Monoclinic La8As2Sb2SeS3 from first principles

La8As2Sb2SeS3 was built from La4BiSbSe2 (P2/m) by replacing Bi by Al, then replacing 75% of the Se by S in an ordered pattern, then replacing Al by As.

Method
We optimised the atoms and lattice with plane-wave r2SCAN, keeping the symmetry. For comparison we relaxed it with the hybrid HSE06 and PBEsol.

Computing times, on virtual CPUs of a shared AMD EPYC server
Method | k-points | One run
r2SCAN | 4×4×4 | 98 s on 2 CPUs
PBEsol | 4×4×4 | 2 min on 1 CPU
HSE06 | 4×4×4 | 80 s on 8 CPUs
HISS | 4×4×4 | 87 s on 8 CPUs
One run is the wall time to compute the 16-atom cell from scratch, at fixed geometry with those k-points, plus any analysis of its bands, orbitals and charges, which differs between methods.

The formation energy's elemental references include the S8 molecule. HSE06 tends to make a metal's bands too wide and its moments too large, so a GGA is often nearer to measurement. The density of states is a broadened average over interpolated bands, and can be 20% or more from the value at the Fermi level itself.

Properties
Property | Method and value
Formation energy (eV/atom) | r2SCAN gives −2.040, HSE06 gives −1.990, PBEsol gives −1.784
Volume per atom (Å³) | r2SCAN gives 29.35, HSE06 gives 28.98, PBEsol gives 28.07
Density of states within 0.4 eV of E_F (states/eV per atom) | r2SCAN gives 0.42, HSE06 gives 0.34, PBEsol gives 0.43

It has no band gap in r2SCAN, and the states at the Fermi level are mainly La d. It has none in HSE06 or HISS either.

Stability
At 0 K, the machine-learned potential PET-OMat-S finds no imaginary vibration at the zone centre.

Structure
The crystal is monoclinic (C2/m). Its primitive cell in POSCAR format:
La8As2Sb2SeS3
1.0
0 8.7415 0
2.5436 -4.3708 -7.1666
-7.4991 4.3708 0.0076
S Se Sb La As
3 1 2 8 2
Direct
0.5 0 0.5
0 0 0.5
0 0.5 0.5
0.5 0.5 0.5
0 0.5 0
0.5 0.5 0
0.75 0.2362 0.7361
0.2468 0.2326 0.7389
0.25 0.7638 0.2639
0.7532 0.7674 0.2611
0.2535 0.7598 0.7463
0.7599 0.7598 0.7463
0.2401 0.2402 0.2537
0.7465 0.2402 0.2537
0 0 0
0.5 0 0